Relaxed structures from a DFT study of Ge on Nb's site in LiNbO3 (R3c)

They can include metastable forms and reference structures, such as a clean host or a free molecule. Learned potentials proposed many of the starting structures, and made any amorphous part.

A periodic cell (GeLi16Nb15O48, net moment 1 μB), relaxed in HSE06:
80
Lattice="-5.1376 -8.8986 0 -10.2753 0 0 -5.1376 -2.9662 -9.2559" pbc="T T T"
Nb -18.018 -10.399 -8.523
Nb -12.813 -10.415 -8.529
Nb -15.42 -5.942 -8.548
Nb -10.275 -5.909 -8.537
O -14.459 -10.611 -7.662
O -17.375 -8.872 -7.654
O -12.194 -8.876 -7.671
O -14.409 -7.246 -7.664
O -9.265 -7.231 -7.67
O -6.762 -6.164 -7.663
O -9.629 -4.411 -7.653
O -11.832 -2.788 -7.683
O -9.351 -10.664 -7.559
O -11.899 -6.155 -7.648
O -14.797 -4.404 -7.618
O -6.631 -2.782 -7.615
Li -15.427 -8.918 -6.958
Li -10.234 -8.866 -7.031
Li -12.836 -4.429 -6.925
Li -7.654 -4.439 -6.906
Ge -5.093 -3.107 -6.384
Nb -12.863 -7.441 -6.239
Nb -7.718 -7.419 -6.224
Nb -10.274 -2.954 -6.227
O -16.067 -10.337 -5.358
O -13.866 -8.746 -5.361
O -8.74 -8.741 -5.359
O -11.207 -7.747 -5.37
O -8.335 -5.895 -5.357
O -11.293 -4.265 -5.377
O -6.143 -4.24 -5.385
O -13.835 -3.248 -5.375
O -10.953 -10.504 -5.327
O -16.361 -7.63 -5.345
O -13.461 -5.95 -5.33
O -8.661 -3.161 -5.324
Li -5.147 -5.887 -4.676
Li -12.91 -1.535 -4.734
Li -10.277 -5.876 -4.608
Li -7.761 -1.488 -4.63
Nb -12.891 -4.393 -3.964
Nb -7.629 -4.416 -3.958
Nb -15.43 -8.887 -3.905
Nb -10.247 -8.848 -3.888
O -11.819 -5.707 -3.063
O -12.224 -2.896 -3.056
O -11.901 -9.105 -3.045
O -6.786 -9.094 -3.028
O -14.776 -7.385 -3.025
O -9.613 -7.36 -3.02
O -6.68 -5.752 -3.045
O -9.284 -4.665 -3.042
O -4.197 -4.679 -3.012
O -7.06 -2.898 -3.026
O -9.285 -1.303 -3.027
O -4.16 -1.312 -3.041
Li -10.259 -2.979 -2.375
Li -12.825 -7.363 -2.339
Li -7.692 -7.381 -2.303
Li -5.132 -2.968 -2.32
Nb -10.278 -5.894 -1.61
Nb -5.149 -5.923 -1.603
Nb -7.703 -1.468 -1.601
Nb -2.563 -1.483 -1.608
O -8.332 -8.864 -0.708
O -13.485 -8.848 -0.711
O -11.297 -7.197 -0.73
O -6.151 -7.247 -0.724
O -13.811 -6.155 -0.677
O -8.659 -6.15 -0.702
O -10.91 -4.368 -0.721
O -5.776 -4.404 -0.724
O -8.702 -2.771 -0.702
O -3.574 -2.789 -0.731
O -11.216 -1.689 -0.706
O -6.078 -1.68 -0.706
Li -10.281 -8.855 -0.016
Li -5.143 -8.893 -0.012
Li -12.851 -4.455 -0.018
Li -7.703 -4.459 -0.029

A periodic cell (GeLi16Nb15O48, charge -1), relaxed in HSE06:
80
Lattice="-5.1376 -8.8986 0 -10.2753 0 0 -5.1376 -2.9662 -9.2559" pbc="T T T"
Li -5.14 -2.964 -9.195
Nb -18.005 -10.393 -8.532
Nb -12.82 -10.39 -8.535
Nb -15.411 -5.905 -8.533
Nb -10.273 -5.93 -8.527
O -14.468 -10.606 -7.67
O -17.357 -8.866 -7.668
O -12.218 -8.847 -7.684
O -9.294 -7.254 -7.653
O -14.414 -7.23 -7.664
O -6.78 -6.163 -7.69
O -11.913 -6.129 -7.658
O -9.622 -4.421 -7.654
O -11.827 -2.789 -7.684
O -9.321 -10.667 -7.585
O -14.854 -4.388 -7.588
O -6.648 -2.736 -7.589
Li -15.413 -8.902 -6.977
Li -10.291 -8.981 -6.915
Li -12.898 -4.402 -6.917
Li -7.62 -4.432 -6.923
Ge -5.138 -2.966 -6.261
Nb -12.848 -7.413 -6.23
Nb -7.708 -7.418 -6.23
Nb -10.274 -2.964 -6.23
O -10.845 -10.356 -5.358
O -16.056 -10.339 -5.362
O -13.847 -8.738 -5.362
O -16.342 -7.621 -5.353
O -11.219 -7.641 -5.361
O -8.325 -5.89 -5.372
O -11.287 -4.267 -5.37
O -6.162 -4.215 -5.36
O -13.821 -3.226 -5.357
O -8.682 -8.724 -5.337
O -13.492 -5.917 -5.339
O -8.659 -3.154 -5.328
Li -12.784 -10.394 -4.703
Li -5.156 -5.871 -4.699
Li -12.888 -1.525 -4.697
Li -10.273 -5.93 -4.61
Nb -10.298 -8.972 -3.96
Nb -12.898 -4.391 -3.963
Nb -7.63 -4.427 -3.961
Nb -15.412 -8.896 -3.911
O -9.676 -7.408 -3.061
O -11.85 -5.708 -3.058
O -9.296 -4.685 -3.066
O -11.932 -9.131 -3.048
O -6.77 -9.102 -3.03
O -14.767 -7.39 -3.025
O -6.68 -5.766 -3.048
O -4.208 -4.669 -3.012
O -12.217 -2.903 -3.05
O -7.071 -2.926 -3.004
O -9.291 -1.314 -3.024
O -4.138 -1.314 -3.007
Li -12.813 -7.381 -2.344
Li -7.748 -7.405 -2.347
Li -10.262 -3.012 -2.349
Li -5.135 -2.968 -2.324
Nb -10.278 -5.933 -1.653
Nb -5.152 -5.935 -1.603
Nb -7.707 -1.468 -1.602
Nb -2.562 -1.487 -1.601
O -13.49 -8.857 -0.707
O -8.324 -8.878 -0.696
O -6.138 -7.255 -0.713
O -11.301 -7.22 -0.743
O -13.807 -6.154 -0.691
O -8.651 -6.177 -0.736
O -10.874 -4.402 -0.742
O -5.781 -4.414 -0.721
O -8.705 -2.767 -0.696
O -3.567 -2.799 -0.721
O -11.208 -1.687 -0.704
O -6.077 -1.686 -0.712
Li -10.279 -8.861 -0.029
Li -12.811 -4.464 -0.032
Li -7.733 -4.465 -0.032

A periodic cell (GeLi16Nb15O48, charge -2, net moment 1 μB), relaxed in HSE06:
80
Lattice="-5.1376 -8.8986 0 -10.2753 0 0 -5.1376 -2.9662 -9.2559" pbc="T T T"
Li -10.281 -11.846 -9.203
Nb -12.81 -10.431 -8.577
Nb -10.26 -5.969 -8.581
Nb -18.003 -10.384 -8.531
Nb -15.411 -5.902 -8.531
O -14.476 -10.594 -7.652
O -17.346 -8.867 -7.662
O -9.283 -7.27 -7.651
O -14.428 -7.228 -7.664
O -6.782 -6.159 -7.69
O -11.839 -2.789 -7.688
O -9.324 -10.658 -7.592
O -12.261 -8.862 -7.641
O -11.918 -6.123 -7.639
O -14.845 -4.388 -7.589
O -9.661 -4.434 -7.611
O -6.638 -2.753 -7.584
Li -15.395 -8.907 -6.965
Li -10.316 -8.987 -6.929
Li -12.886 -4.395 -6.925
Li -7.64 -4.438 -6.929
Nb -12.809 -7.404 -6.282
Nb -10.237 -2.965 -6.279
Ge -5.147 -2.967 -6.26
Nb -7.715 -7.421 -6.23
O -10.855 -10.355 -5.361
O -16.353 -7.611 -5.354
O -11.203 -7.641 -5.36
O -8.333 -5.892 -5.371
O -6.159 -4.227 -5.359
O -13.832 -3.216 -5.365
O -16.059 -10.336 -5.347
O -13.859 -8.688 -5.318
O -8.677 -8.735 -5.333
O -13.497 -5.914 -5.323
O -11.298 -4.212 -5.33
O -8.642 -3.152 -5.328
Li -12.789 -10.371 -4.727
Li -5.15 -5.886 -4.708
Li -12.87 -1.543 -4.711
Li -10.278 -5.912 -4.614
Nb -10.296 -8.97 -3.958
Nb -15.395 -8.933 -3.962
Nb -12.895 -4.432 -4.015
Nb -7.627 -4.42 -3.959
O -11.935 -9.128 -3.05
O -9.668 -7.409 -3.06
O -11.842 -5.724 -3.06
O -9.301 -4.679 -3.069
O -6.774 -9.098 -3.012
O -14.807 -7.409 -2.982
O -6.694 -5.765 -3.049
O -4.215 -4.659 -2.992
O -12.258 -2.92 -3.006
O -7.06 -2.929 -2.999
O -9.284 -1.332 -3.021
O -4.152 -1.31 -3.003
Li -12.827 -7.389 -2.36
Li -10.281 -3.024 -2.371
Li -7.734 -7.411 -2.342
Li -5.119 -2.972 -2.311
Nb -10.283 -5.936 -1.651
Nb -5.109 -5.931 -1.653
Nb -2.52 -1.484 -1.655
Nb -7.713 -1.472 -1.601
O -13.497 -8.859 -0.707
O -8.323 -8.871 -0.677
O -11.296 -7.231 -0.744
O -6.145 -7.201 -0.663
O -13.784 -6.152 -0.691
O -8.659 -6.168 -0.74
O -10.884 -4.402 -0.745
O -5.781 -4.407 -0.699
O -8.699 -2.778 -0.69
O -3.579 -2.746 -0.678
O -11.189 -1.685 -0.702
O -6.087 -1.675 -0.713
Li -10.265 -8.876 -0.031
Li -7.714 -4.483 -0.03
Li -12.816 -4.441 -0.043

A periodic cell (GeLi16Nb15O48, charge -3), relaxed in HSE06:
80
Lattice="-5.1376 -8.8986 0 -10.2753 0 0 -5.1376 -2.9662 -9.2559" pbc="T T T"
Li -5.156 -2.959 -9.05
Nb -12.898 -10.364 -8.566
Nb -17.961 -10.334 -8.565
Nb -15.397 -5.969 -8.566
Nb -10.278 -5.924 -8.515
O -9.308 -10.389 -7.82
O -14.646 -4.528 -7.814
O -6.886 -2.847 -7.836
O -14.539 -10.561 -7.672
O -17.298 -8.816 -7.674
O -12.218 -8.844 -7.65
O -14.411 -7.297 -7.671
O -11.917 -6.122 -7.651
O -6.779 -6.15 -7.656
O -9.626 -4.411 -7.65
O -9.294 -7.246 -7.645
O -11.836 -2.783 -7.646
Li -10.333 -8.983 -6.91
Li -15.416 -8.892 -6.95
Li -12.9 -4.362 -6.912
Li -7.609 -4.44 -6.919
Nb -12.841 -7.403 -6.222
Nb -7.718 -7.406 -6.225
Nb -10.284 -2.968 -6.224
Ge -5.142 -2.968 -6.132
O -16.046 -10.338 -5.326
O -11.001 -10.16 -5.26
O -13.852 -8.72 -5.33
O -8.681 -8.742 -5.341
O -16.351 -7.627 -5.324
O -11.228 -7.555 -5.34
O -13.517 -5.901 -5.343
O -8.386 -5.928 -5.346
O -6.234 -4.424 -5.262
O -11.219 -4.293 -5.344
O -13.602 -3.189 -5.266
O -8.636 -3.138 -5.343
Li -12.841 -10.355 -4.65
Li -10.271 -5.932 -4.577
Li -5.164 -5.924 -4.636
Li -12.838 -1.503 -4.633
Nb -10.312 -8.975 -3.935
Nb -15.416 -8.888 -3.905
Nb -12.902 -4.372 -3.935
Nb -7.621 -4.422 -3.941
O -9.657 -7.35 -3.086
O -11.835 -5.75 -3.074
O -9.341 -4.668 -3.077
O -11.922 -9.079 -2.953
O -6.775 -9.101 -3.028
O -14.775 -7.372 -3.028
O -6.717 -5.768 -2.964
O -4.239 -4.637 -3.022
O -12.19 -2.917 -2.972
O -7.039 -2.899 -3.021
O -9.281 -1.304 -3.024
O -4.139 -1.345 -3.021
Li -12.804 -7.358 -2.327
Li -7.773 -7.392 -2.33
Li -10.26 -3.027 -2.329
Li -5.139 -2.959 -2.285
Nb -10.283 -5.93 -1.718
Nb -5.15 -5.931 -1.585
Nb -7.714 -1.465 -1.587
Nb -2.567 -1.476 -1.582
O -8.41 -8.844 -0.789
O -11.284 -7.23 -0.778
O -8.648 -6.153 -0.778
O -13.744 -6.092 -0.784
O -10.902 -4.399 -0.786
O -8.687 -2.841 -0.78
O -13.488 -8.867 -0.702
O -6.129 -7.236 -0.714
O -5.774 -4.402 -0.694
O -3.575 -2.789 -0.696
O -11.223 -1.675 -0.708
O -6.076 -1.692 -0.69
Li -10.312 -8.855 -0.023
Li -7.725 -4.483 -0.019
Li -12.794 -4.438 -0.025

A periodic cell (GeLi16Nb15O48, charge +1, net moment 2 μB), relaxed in HSE06:
80
Lattice="-5.1376 -8.8986 0 -10.2753 0 0 -5.1376 -2.9662 -9.2559" pbc="T T T"
Nb -17.998 -10.38 -8.54
Nb -12.837 -10.391 -8.542
Nb -15.404 -5.918 -8.541
Nb -10.273 -5.931 -8.541
O -14.473 -10.614 -7.657
O -17.363 -8.859 -7.654
O -12.207 -8.885 -7.659
O -14.407 -7.227 -7.651
O -11.9 -6.178 -7.653
O -6.754 -6.131 -7.661
O -11.87 -2.784 -7.658
O -9.377 -10.621 -7.639
O -9.26 -7.221 -7.647
O -14.788 -4.362 -7.636
O -9.669 -4.409 -7.647
O -6.665 -2.809 -7.644
Li -10.249 -8.86 -6.989
Li -12.818 -4.496 -6.994
Li -7.752 -4.443 -6.989
Li -15.414 -8.902 -6.95
Ge -5.142 -2.962 -6.537
Nb -12.863 -7.437 -6.229
Nb -7.681 -7.419 -6.229
Nb -10.288 -2.939 -6.227
O -10.879 -10.51 -5.365
O -16.063 -10.331 -5.353
O -13.852 -8.747 -5.353
O -11.21 -7.735 -5.364
O -8.253 -5.835 -5.372
O -11.373 -4.233 -5.373
O -6.019 -4.168 -5.368
O -13.924 -3.117 -5.368
O -8.706 -8.692 -5.333
O -16.334 -7.62 -5.346
O -13.452 -5.913 -5.333
O -8.675 -3.189 -5.327
Li -7.7 -1.516 -4.651
Li -7.734 -10.361 -4.648
Li -15.383 -5.907 -4.643
Li -10.271 -5.927 -4.647
Nb -15.412 -8.896 -3.9
Nb -10.251 -8.886 -3.898
Nb -12.836 -4.478 -3.893
Nb -7.733 -4.437 -3.894
O -11.9 -9.133 -3.051
O -6.771 -9.113 -3.027
O -14.775 -7.381 -3.023
O -9.64 -7.376 -3.018
O -11.84 -5.767 -3.015
O -6.7 -5.743 -3.049
O -9.35 -4.666 -3.023
O -4.201 -4.67 -3.029
O -12.226 -2.934 -3.047
O -7.081 -2.93 -3.019
O -9.282 -1.311 -3.021
O -4.134 -1.308 -3.021
Li -12.846 -7.432 -2.329
Li -7.693 -7.412 -2.335
Li -10.285 -2.96 -2.333
Li -5.135 -2.968 -2.332
Nb -10.276 -5.935 -1.563
Nb -5.148 -5.927 -1.599
Nb -7.7 -1.477 -1.598
Nb -2.571 -1.487 -1.597
O -8.333 -8.871 -0.701
O -13.468 -8.845 -0.725
O -11.283 -7.239 -0.697
O -6.155 -7.241 -0.726
O -8.642 -6.152 -0.695
O -13.798 -6.147 -0.696
O -10.899 -4.407 -0.699
O -5.774 -4.41 -0.721
O -8.705 -2.775 -0.697
O -3.572 -2.796 -0.72
O -11.209 -1.707 -0.717
O -6.075 -1.694 -0.711
Li -15.415 -8.898 -0.122
Li -7.696 -4.443 -0.013
Li -2.573 -4.444 -0.013
Li -5.139 -0.004 -0.01

A periodic cell (GeLi16Nb15O48, charge +3), relaxed in DD-RSH-CAM:
80
Lattice="-5.1376 -8.8986 0 -10.2753 0 0 -5.1376 -2.9662 -9.2559" pbc="T T T"
Li -7.731 -7.433 -9.241
Li -10.261 -3.017 -9.245
Nb -12.903 -10.336 -8.581
Nb -15.396 -5.941 -8.567
Nb -10.254 -5.939 -8.568
Nb -17.979 -10.395 -8.549
O -14.485 -10.625 -7.659
O -11.869 -6.247 -7.664
O -6.842 -2.91 -7.703
O -9.393 -10.609 -7.619
O -12.192 -8.959 -7.594
O -17.399 -8.869 -7.645
O -14.367 -7.188 -7.647
O -9.212 -7.174 -7.642
O -6.701 -6.113 -7.637
O -14.721 -4.374 -7.644
O -9.741 -4.405 -7.647
O -11.907 -2.777 -7.611
Li -12.743 -4.565 -7.105
Li -7.888 -4.51 -7.057
Li -15.408 -8.895 -6.97
Li -10.2 -8.782 -7.041
Ge -5.293 -2.978 -6.958
Nb -12.828 -7.427 -6.23
Nb -7.644 -7.411 -6.237
Nb -10.301 -2.94 -6.22
O -11.181 -7.738 -5.354
O -8.21 -5.814 -5.376
O -16.033 -10.331 -5.34
O -13.83 -8.714 -5.35
O -8.697 -8.64 -5.319
O -16.316 -7.627 -5.349
O -13.381 -5.876 -5.331
O -11.392 -4.221 -5.342
O -5.694 -3.99 -5.336
O -8.689 -3.236 -5.331
O -5.536 -1.853 -5.328
Li -10.217 -5.946 -4.912
Li -15.327 -5.924 -4.588
O -5.069 -2.964 -4.619
Li -7.711 -1.54 -4.597
Li -7.586 -10.176 -4.459
Nb -15.362 -8.886 -3.938
Nb -10.194 -8.794 -3.86
Nb -7.83 -4.471 -3.858
Nb -12.72 -4.611 -3.808
O -11.826 -9.171 -3.076
O -6.681 -5.688 -3.069
O -12.28 -2.972 -3.092
O -7.163 -2.926 -3.052
O -4.048 -1.242 -3.054
O -6.693 -9.142 -3.007
O -14.791 -7.407 -2.982
O -4.135 -4.76 -3.047
O -9.388 -4.679 -2.967
O -9.26 -1.258 -2.988
O -9.593 -7.35 -2.947
O -11.802 -5.868 -2.912
Li -5.13 -2.979 -2.483
Li -7.597 -7.434 -2.359
Li -12.872 -7.527 -2.297
Li -10.299 -2.889 -2.334
Nb -5.132 -5.909 -1.589
Nb -7.657 -1.51 -1.609
Nb -2.596 -1.491 -1.59
Nb -10.269 -5.95 -1.495
Li -15.4 -8.906 -0.954
O -13.409 -8.838 -0.771
O -6.175 -7.224 -0.766
O -11.198 -1.751 -0.773
O -8.33 -8.88 -0.719
O -13.814 -6.17 -0.666
O -5.752 -4.406 -0.715
O -8.687 -2.758 -0.692
O -3.561 -2.798 -0.704
O -6.056 -1.715 -0.711
O -11.258 -7.237 -0.618
O -8.622 -6.129 -0.646
O -10.882 -4.431 -0.648
Li -7.669 -4.372 -0.012

A periodic cell (GeLi16Nb15O48, charge +2, net moment 1 μB), relaxed in DD-RSH-CAM:
80
Lattice="-5.1376 -8.8986 0 -10.2753 0 0 -5.1376 -2.9662 -9.2559" pbc="T T T"
Li -7.739 -7.476 -9.229
Li -10.285 -2.988 -9.243
Nb -15.415 -6.062 -8.595
Nb -10.242 -5.945 -8.551
Nb -18.079 -10.445 -8.529
Nb -12.876 -10.345 -8.544
O -9.441 -10.796 -7.702
O -14.483 -10.618 -7.656
O -14.378 -7.262 -7.66
O -9.254 -7.241 -7.66
O -11.879 -6.254 -7.669
O -6.727 -6.218 -7.685
O -6.762 -2.878 -7.712
O -11.887 -2.804 -7.667
O -12.175 -8.952 -7.567
O -17.471 -8.928 -7.633
O -14.687 -4.522 -7.612
O -9.721 -4.433 -7.63
Li -10.229 -8.887 -7.074
Li -12.725 -4.588 -7.119
Li -15.436 -8.905 -6.925
Li -7.816 -4.517 -6.903
Ge -5.357 -3.325 -6.781
Nb -12.808 -7.42 -6.197
Nb -7.708 -7.438 -6.219
Nb -10.333 -2.921 -6.236
O -6.209 -4.269 -5.523
O -16.054 -10.316 -5.356
O -16.355 -7.651 -5.35
O -8.327 -5.899 -5.386
O -11.453 -4.181 -5.353
O -13.845 -8.707 -5.342
O -8.728 -8.682 -5.286
O -11.21 -7.695 -5.278
O -13.411 -5.865 -5.343
O -8.75 -3.201 -5.333
O -4.563 -2.375 -5.331
O -10.671 -10.446 -5.178
Li -10.144 -5.843 -4.686
Li -5.153 -5.822 -4.741
Li -7.628 -10.198 -4.454
Li -7.921 -1.512 -4.521
Nb -7.654 -4.432 -3.982
Nb -15.387 -8.853 -3.917
Nb -10.193 -8.767 -3.786
Nb -12.722 -4.588 -3.816
O -6.636 -5.706 -3.092
O -9.269 -4.689 -3.067
O -4.155 -4.669 -3.094
O -12.262 -2.957 -3.07
O -7.074 -2.887 -3.095
O -9.237 -1.275 -3.058
O -11.834 -9.112 -3.027
O -6.72 -9.139 -3.013
O -14.771 -7.385 -3.006
O -11.771 -5.838 -2.952
O -4.087 -1.231 -2.981
O -9.518 -7.309 -2.917
Li -5.091 -2.96 -2.37
Li -10.215 -2.948 -2.413
Li -7.566 -7.405 -2.335
Li -12.856 -7.49 -2.239
Nb -5.135 -5.908 -1.629
Nb -7.666 -1.523 -1.616
Nb -2.55 -1.483 -1.556
Nb -10.201 -5.965 -1.537
O -13.419 -8.857 -0.781
O -6.165 -7.192 -0.763
O -8.301 -8.871 -0.693
O -11.224 -7.198 -0.665
O -13.804 -6.191 -0.705
O -10.868 -4.402 -0.726
O -5.729 -4.399 -0.746
O -8.679 -2.785 -0.724
O -3.554 -2.788 -0.691
O -11.184 -1.714 -0.718
O -6.07 -1.726 -0.707
O -8.592 -6.116 -0.614
Li -15.398 -8.867 -0.446
Li -7.631 -4.382 -0.012

A periodic cell (GeLi16Nb15O48, charge +1), relaxed in DD-RSH-CAM:
80
Lattice="-5.1376 -8.8986 0 -10.2753 0 0 -5.1376 -2.9662 -9.2559" pbc="T T T"
Li -12.815 -7.368 -9.205
Li -7.73 -7.361 -9.206
Li -10.174 -3.056 -9.241
Li -15.349 -3.044 -9.119
Nb -17.749 -10.335 -8.652
Nb -15.407 -5.982 -8.562
Nb -12.839 -10.34 -8.542
Nb -10.278 -5.952 -8.54
O -14.786 -4.51 -7.84
O -14.421 -10.657 -7.654
O -17.281 -8.867 -7.657
O -14.382 -7.27 -7.656
O -9.253 -7.232 -7.679
O -11.914 -6.216 -7.693
O -6.804 -6.205 -7.686
O -11.809 -2.771 -7.668
O -12.234 -8.888 -7.625
O -9.69 -4.434 -7.635
O -6.638 -2.798 -7.596
O -9.204 -10.602 -7.522
Li -13.042 -4.276 -7.059
Li -7.794 -4.571 -6.978
Li -15.354 -8.869 -6.857
Li -10.235 -8.866 -6.845
O -3.9 -2.536 -6.352
Nb -7.676 -7.402 -6.243
Nb -12.856 -7.342 -6.222
Nb -10.298 -2.971 -6.204
Ge -5.669 -2.806 -6.132
O -15.999 -10.313 -5.368
O -8.763 -8.671 -5.387
O -8.28 -5.882 -5.36
O -13.473 -5.777 -5.363
O -11.144 -10.227 -5.301
O -13.875 -8.632 -5.33
O -16.367 -7.642 -5.325
O -11.254 -7.581 -5.322
O -11.432 -4.165 -5.328
O -6.112 -4.228 -5.271
O -8.691 -3.226 -5.323
Li -7.683 -10.184 -4.713
Li -10.086 -6.101 -4.618
Li -5.096 -5.815 -4.628
Li -12.929 -10.279 -4.547
Nb -15.408 -8.876 -3.901
Nb -10.317 -8.941 -3.916
Nb -7.663 -4.451 -3.902
Nb -12.745 -4.609 -3.814
O -6.778 -9.145 -3.067
O -9.34 -4.755 -3.058
O -4.163 -4.702 -3.056
O -12.268 -2.983 -3.075
O -4.138 -1.331 -3.102
O -11.905 -9.127 -2.975
O -14.788 -7.377 -2.998
O -9.647 -7.412 -3.048
O -6.689 -5.748 -3.001
O -7.119 -2.943 -3.012
O -9.258 -1.27 -3.04
O -11.843 -5.887 -2.943
Li -7.696 -7.495 -2.384
Li -12.872 -7.539 -2.323
Li -5.107 -3.02 -2.273
Li -10.265 -2.917 -2.295
Nb -5.135 -5.974 -1.572
Nb -10.161 -5.935 -1.628
Nb -7.708 -1.505 -1.567
Nb -2.571 -1.51 -1.627
O -10.887 -4.506 -0.771
O -8.732 -2.837 -0.78
O -11.242 -1.812 -0.794
O -13.429 -8.878 -0.687
O -8.27 -8.89 -0.712
O -11.183 -7.292 -0.699
O -6.107 -7.253 -0.666
O -8.584 -6.186 -0.691
O -5.728 -4.438 -0.729
O -3.614 -2.774 -0.738
O -6.086 -1.745 -0.703
O -13.787 -6.21 -0.642

A periodic cell (GeLi16Nb15O48, net moment 1 μB), relaxed in DD-RSH-CAM:
80
Lattice="-5.1376 -8.8986 0 -10.2753 0 0 -5.1376 -2.9662 -9.2559" pbc="T T T"
Nb -15.422 -5.952 -8.551
Nb -18.03 -10.403 -8.513
Nb -12.804 -10.418 -8.526
Nb -10.276 -5.905 -8.541
O -14.443 -10.631 -7.666
O -17.405 -8.882 -7.65
O -12.205 -8.89 -7.668
O -14.393 -7.226 -7.67
O -9.255 -7.214 -7.679
O -11.881 -6.181 -7.652
O -6.748 -6.187 -7.662
O -9.65 -4.416 -7.655
O -11.824 -2.764 -7.685
O -14.829 -4.412 -7.626
O -6.614 -2.763 -7.61
O -9.341 -10.692 -7.549
Li -10.217 -8.835 -7.063
Li -15.428 -8.92 -6.952
Li -12.846 -4.423 -6.906
Li -7.634 -4.434 -6.884
Ge -5.098 -3.135 -6.384
Nb -12.853 -7.445 -6.236
Nb -7.725 -7.416 -6.224
Nb -10.273 -2.952 -6.232
O -16.041 -10.343 -5.361
O -13.872 -8.73 -5.37
O -8.758 -8.719 -5.367
O -11.225 -7.768 -5.364
O -8.321 -5.901 -5.359
O -11.305 -4.242 -5.381
O -6.158 -4.24 -5.391
O -13.855 -3.273 -5.379
O -10.934 -10.531 -5.317
O -16.378 -7.653 -5.346
O -13.436 -5.954 -5.332
O -8.673 -3.183 -5.33
Li -5.156 -5.877 -4.684
Li -2.661 -1.543 -4.744
Li -10.274 -5.822 -4.583
Li -7.781 -1.492 -4.614
Nb -12.894 -4.396 -3.966
Nb -7.626 -4.412 -3.96
Nb -15.429 -8.884 -3.909
Nb -10.249 -8.834 -3.882
O -11.806 -5.679 -3.068
O -9.269 -4.678 -3.05
O -12.255 -2.899 -3.065
O -11.879 -9.114 -3.03
O -6.757 -9.11 -3.015
O -14.795 -7.387 -3.031
O -9.636 -7.361 -3.006
O -6.671 -5.729 -3.046
O -4.181 -4.697 -3.01
O -7.071 -2.902 -3.034
O -9.259 -1.284 -3.046
O -4.146 -1.282 -3.048
Li -10.251 -2.974 -2.39
Li -12.822 -7.352 -2.33
Li -7.685 -7.377 -2.285
Li -5.125 -2.958 -2.322
Nb -10.274 -5.894 -1.603
Nb -5.15 -5.922 -1.607
Nb -7.706 -1.464 -1.6
Nb -2.564 -1.481 -1.61
O -13.466 -8.854 -0.705
O -8.308 -8.867 -0.706
O -11.305 -7.17 -0.731
O -6.163 -7.228 -0.729
O -13.83 -6.181 -0.677
O -8.672 -6.163 -0.701
O -10.882 -4.37 -0.715
O -5.756 -4.413 -0.724
O -3.589 -2.766 -0.74
O -8.71 -2.745 -0.708
O -11.232 -1.71 -0.71
O -6.091 -1.7 -0.707
Li -5.153 -8.903 -0.016
Li -10.28 -8.847 -0.008
Li -7.701 -4.463 -0.03
Li -2.588 -4.46 -0.012

A periodic cell (GeLi16Nb15O48, charge -1), relaxed in DD-RSH-CAM:
80
Lattice="-5.1376 -8.8986 0 -10.2753 0 0 -5.1376 -2.9662 -9.2559" pbc="T T T"
Li -5.14 -2.964 -9.197
Nb -18.009 -10.394 -8.527
Nb -12.818 -10.393 -8.529
Nb -15.411 -5.901 -8.528
Nb -10.273 -5.931 -8.525
O -14.454 -10.623 -7.668
O -17.38 -8.87 -7.666
O -12.242 -8.85 -7.681
O -14.406 -7.208 -7.663
O -9.284 -7.232 -7.65
O -6.765 -6.182 -7.687
O -11.898 -6.148 -7.654
O -9.647 -4.424 -7.651
O -11.818 -2.768 -7.682
O -9.313 -10.685 -7.585
O -14.874 -4.386 -7.588
O -6.637 -2.721 -7.589
Li -15.413 -8.901 -6.978
Li -10.296 -8.989 -6.909
Li -12.903 -4.393 -6.911
Li -7.611 -4.432 -6.917
Ge -5.138 -2.966 -6.262
Nb -12.85 -7.413 -6.229
Nb -7.708 -7.42 -6.229
Nb -10.272 -2.962 -6.229
O -10.826 -10.365 -5.366
O -16.034 -10.343 -5.359
O -13.854 -8.717 -5.36
O -11.234 -7.661 -5.358
O -16.356 -7.639 -5.351
O -8.301 -5.894 -5.368
O -11.296 -4.243 -5.367
O -6.163 -4.194 -5.367
O -13.839 -3.239 -5.365
O -8.691 -8.708 -5.338
O -13.472 -5.919 -5.339
O -8.669 -3.17 -5.329
Li -12.779 -10.396 -4.715
Li -5.157 -5.865 -4.71
Li -12.892 -1.529 -4.709
Li -10.273 -5.93 -4.607
Nb -10.294 -8.976 -3.961
Nb -12.903 -4.392 -3.963
Nb -7.628 -4.421 -3.962
Nb -15.412 -8.897 -3.911
O -9.697 -7.411 -3.064
O -11.843 -5.69 -3.062
O -9.283 -4.701 -3.069
O -11.916 -9.151 -3.048
O -6.756 -9.118 -3.027
O -14.789 -7.393 -3.023
O -6.671 -5.743 -3.048
O -4.196 -4.683 -3.01
O -12.242 -2.906 -3.049
O -7.09 -2.929 -3.004
O -9.283 -1.294 -3.022
O -4.131 -1.296 -3.006
Li -12.811 -7.379 -2.351
Li -7.751 -7.403 -2.354
Li -10.261 -3.014 -2.356
Li -5.136 -2.968 -2.328
Nb -10.278 -5.932 -1.65
Nb -5.15 -5.933 -1.602
Nb -7.706 -1.471 -1.601
Nb -2.564 -1.488 -1.601
O -13.466 -8.861 -0.705
O -8.304 -8.879 -0.695
O -11.309 -7.202 -0.745
O -6.147 -7.232 -0.71
O -13.818 -6.17 -0.69
O -8.663 -6.193 -0.738
O -10.856 -4.404 -0.744
O -5.758 -4.418 -0.719
O -3.575 -2.777 -0.72
O -8.714 -2.749 -0.694
O -11.222 -1.706 -0.702
O -6.091 -1.705 -0.712
Li -10.28 -8.861 -0.032
Li -12.81 -4.463 -0.034
Li -7.733 -4.466 -0.035
